Crystal record: In5GaP4Sb2 (Pmm2)

This crystal was built from In5GaAs4Sb2 (Pmm2; itself made from InAs by substitution) by replacing As by P.

Method
VASP relaxed the cell in r2SCAN, with PBE PAW potentials (P, Ga_d, In_d, Sb), a 520 eV cutoff, Gaussian smearing of 0.1 eV. That geometry also served for the hybrid HSE06 (VASP). A copy was also relaxed with PBEsol (VASP).

Computing times, on virtual CPUs of a shared AMD EPYC server
Method | k-points | One run
r2SCAN (VASP) | 6×6×2 | not given
PBEsol (VASP) | 6×6×2 | not given
SCAN (GPAW) | 6×6×2 | 3.7 min on 8 CPUs
rMGGAC (VASP) | 6×6×2 | not given
SOGGA11-X (VASP) | 3×3×1 | not given
HSE06 (VASP) | 3×3×1 | not given
One run is the wall time to compute the 12-atom cell from scratch, at fixed geometry with those k-points, plus any analysis of its bands, orbitals and charges, which differs between methods.

Spin-orbit coupling is left out of the properties listed below, though the crystal holds Sb. The formation energy's elemental references include orthorhombic P. A review of the runs doubts the band gap from rMGGAC (VASP), as the run may have ended in a false, metastable or unconverged electronic or spin state.

Properties
Property | r2SCAN | HSE06 | PBEsol
Band gap (eV) | 0.21 | 0.57 | 0.00
Formation energy (eV/atom) | −0.280 | n/a | −0.129
Volume per atom (Å³) | 27.60 | n/a | 27.25

The r2SCAN gap is so narrow that the bands may be crossed or inverted. SOGGA11-X typically makes a semiconductor's gap 1.6 eV too wide. The hybrid SOGGA11-X in the program VASP disagrees on the band gap, giving 2.16 eV. rMGGAC in the program VASP disagrees on the band gap, giving 0.93 eV.

Stability
At 0 K, the machine-learned potential PET-MAD-S 1.6 finds no imaginary vibration in a supercell of 48 atoms.

Structure
The crystal is orthorhombic, Pmm2 (No. 25), with a = 4.273 Å, b = 4.274 Å, c = 18.139 Å. Its sites are Ga 1c (1/2, 0, 0.7623); P 1a (0, 0, 0.9879), 1d (1/2, 1/2, 0.8292), 1a (0, 0, 0.6949), 1d (1/2, 1/2, 0.1465); In 1b (0, 1/2, 0.9087), 1b (0, 1/2, 0.6151), 1c (1/2, 0, 0.4207), 1b (0, 1/2, 0.2262), 1c (1/2, 0, 0.0671); Sb 1d (1/2, 1/2, 0.5177), 1a (0, 0, 0.3236).